Relaxed structures: Y3NiCu2Al3

In Y3NiCu2Al3, a fraction x of the Cu atoms was replaced by Li. Every composition used one cell of 18 atoms with 4 of these sites, and the atoms and the lattice relaxed.

Y3NiCu2Al3 (P-62m), relaxed in PBEsol (Quantum ESPRESSO):
{"group": "P-62m", "cell": {"a": 6.907, "c": 3.974}, "sites": [["Al", "3g", 0, 0.7684, 0.5], ["Cu", "2d", "1/3", "2/3", 0.5], ["Ni", "1a", 0, 0, 0], ["Y", "3f", 0, 0.4116, 0]]}

Y3NiLi2Al3 (P-62m), relaxed in PBEsol (Quantum ESPRESSO):
{"group": "P-62m", "cell": {"a": 6.985, "c": 4.19}, "sites": [["Al", "3g", 0, 0.7781, 0.5], ["Li", "2d", "1/3", "2/3", 0.5], ["Ni", "1a", 0, 0, 0], ["Y", "3f", 0, 0.3983, 0]]}
